YNiAs (P63/mmc)

YNiAs was built from YPdAs (P63mc) by replacing Pd by Ni.

The geometry is from r2SCAN (our DFT code, 500 eV cutoff) under symmetry constraints. Single-point runs followed with RPA@r2SCAN (VASP). Values from the hybrid HSE06 (our DFT code) and PBEsol (our DFT code) follow a separate relaxation.

Computing times, on virtual CPUs of a shared AMD EPYC server
Method | k-points | One run
r2SCAN (our DFT code) | 10×10×5 | 31 s on 1 CPU
PBEsol (our DFT code) | 10×10×5 | 29 s on 1 CPU
TPSS (VASP) | 10×10×5 | not given
mBEEF (VASP) | 10×10×5 | not given
HSE06 (our DFT code) | 8×8×4 | 44 s on 4 CPUs
RPA@r2SCAN (VASP) | n/a | not given
PBEsol+DMFT (w2dynamics) | 14×14×6 | not given
One run is the wall time to compute the 6-atom cell from scratch, at fixed geometry with those k-points, plus any analysis of its bands, orbitals and charges, which differs between methods. The RPA's time for a cell covers about twenty starts of its program, on the primitive cell and several k-meshes, which count as one run. DMFT's k-points and times are for primitive cells, which can have fewer atoms, and one run covers its bands and all the iterations of its loop.

The properties listed below are for a state with no moment on Ni. The RPA's numerical error is about 5 meV per atom in a crystal with a clear gap and 15 in one without, or at times three times that, so it doesn't resolve smaller differences. Its formation energies count from magnetic elements whose own energies can be 0.1 to 0.2 eV per atom off. HSE06 tends to make a metal's bands too wide and its moments too large, so a GGA is often nearer to measurement. The density of states is a broadened average over interpolated bands, and can be 20% or more from the value at the Fermi level itself.

Hexagonal, P63/mmc (No. 194), with a = 4.019 Å, c = 7.775 Å
As 2c (1/3, 2/3, 1/4)
Y 2a (0, 0, 0)
Ni 2d (2/3, 1/3, 1/4)

Formation energy (eV/atom): r2SCAN gives −1.181, HSE06 gives −1.247, PBEsol gives −1.112, RPA@r2SCAN gives −1.147
Volume per atom (Å³): r2SCAN gives 18.13, HSE06 gives 17.95, PBEsol gives 17.65
Bulk modulus (GPa): HSE06 gives 117, PBEsol gives 120
Density of states at E_F (states/eV per atom): r2SCAN gives 0.43, HSE06 gives 0.28, PBEsol gives 0.44
Shear modulus (GPa): HSE06 gives 57, PBEsol gives 58
Debye temperature from elasticity (K): HSE06 gives 366, PBEsol gives 367
Highest phonon at Γ (cm⁻¹): r2SCAN gives 273, HSE06 gives 260, PBEsol gives 282

It has no band gap in r2SCAN, and the states at the Fermi level are mainly Y d and Ni d. It has none in HSE06 either. Dynamical mean-field theory (PBEsol+DMFT in w2dynamics; U = 8.5 eV and J = 0.93 eV on Ni d; a static U of 2 eV on As p) describes the paramagnet at 600 K. Such results depend on U and J, and some true Mott insulators stay metals. The paramagnet is a Fermi liquid. It has a mass enhancement of 1.1 and no large unscreened d moment.

At 0 K, r2SCAN finds no imaginary vibration at the zone centre.